Relaxed structures: GaAlNP

One point defect at a time was put into GaAlNP: N vacancy; Al vacancy. The perfect cell has 32 atoms. Its lattice was held, and the atoms relaxed.

A neutral N vacancy in GaAlNP (Pmm2), 32-atom cell, relaxed in PBE:
{"group": "Fmm2", "cell": {"a": 14.047, "b": 14.287, "c": 9.896}, "sites": [["Al", "8d", 0.1204, 0, 0.6019], ["Al", "8d", 0.1425, 0, 0.097], ["Al", "16e", 0.1249, 0.2462, 0.5973], ["Ga", "8c", 0, 0.1209, 0.3937], ["Ga", "8c", 0, 0.1312, 0.9123], ["Ga", "16e", 0.2477, 0.1261, 0.3942], ["N", "4a", 0, 0, 0.5046], ["N", "8b", 0.25, 0.25, 0.006], ["N", "8c", 0, 0.2403, 0.5068], ["N", "8d", 0.2403, 0, 0.5025], ["P", "16e", 0.1225, 0.1242, 0.7544], ["P", "16e", 0.1238, 0.1256, 0.2411]]}

A neutral Al vacancy in GaAlNP (Pmm2), 32-atom cell, relaxed in PBE:
{"group": "Fmm2", "cell": {"a": 14.047, "b": 14.287, "c": 9.896}, "sites": [["Al", "4a", 0, 0, 0.4853], ["Al", "8b", 0.25, 0.25, 0.4689], ["Al", "8c", 0, 0.2395, 0.9686], ["Al", "8d", 0.2443, 0, 0.4761], ["Ga", "16e", 0.1198, 0.1205, 0.2748], ["Ga", "16e", 0.1284, 0.1181, 0.776], ["N", "8d", 0.1201, 0, 0.3906], ["N", "8d", 0.1482, 0, 0.8689], ["N", "16e", 0.1229, 0.2498, 0.3811], ["P", "8c", 0, 0.0808, 0.1105], ["P", "8c", 0, 0.1345, 0.6281], ["P", "16e", 0.2461, 0.1275, 0.1226]]}
